Computed properties of CuAl4 (R-3m)

CuAl4 was derived from NiAl4 (R-3m; itself made from Al by substitution) by replacing Ni by Cu.

How was it computed?
We optimised the atoms and lattice with plane-wave PBE in Quantum ESPRESSO, keeping the symmetry. For comparison we relaxed it with the machine-learned potential MACE-MPA-0 and BLYP (VASP).

Computing times, on virtual CPUs of a shared server
Method | k-points | One run
PBE (Quantum ESPRESSO) | 16×16×16 | 1.9 min on 8 CPUs
BLYP (VASP) | 16×16×16 | not given
MACE-MPA-0 | n/a | under 1 s on 1 CPU
One run is the wall time to compute the 5-atom cell from scratch, at fixed geometry with those k-points, plus any analysis of its bands, orbitals and charges, which differs between methods.

The density of states is a broadened average over interpolated bands, and can be 20% or more from the value at the Fermi level itself.

Where are the atoms?
data_CuAl4
_symmetry_space_group_name_H-M 'R-3m'
_symmetry_Int_Tables_number 166
_cell_length_a 2.83
_cell_length_b 2.83
_cell_length_c 33.241
_cell_angle_alpha 90
_cell_angle_beta 90
_cell_angle_gamma 120
loop_
_atom_site_label
_atom_site_fract_x
_atom_site_fract_y
_atom_site_fract_z
Al1 0 0 0.3944
Al2 0 0 0.2018
Cu1 0 0 0

What does the calculation predict?
Property | PBE | MACE-MPA-0 | BLYP
Formation energy (eV/atom) | −0.053 | −0.047 | −0.061
Volume per atom (Å³) | 15.37 | 15.41 | 16.29
Bulk modulus (GPa) | n/a | 86 | n/a
Density of states at E_F (states/eV per atom) | 0.37 | n/a | 0.40

It has no band gap in PBE.

What is known of its stability?
At 0 K, MACE-MPA-0 finds no imaginary vibration in a supercell of 80 atoms.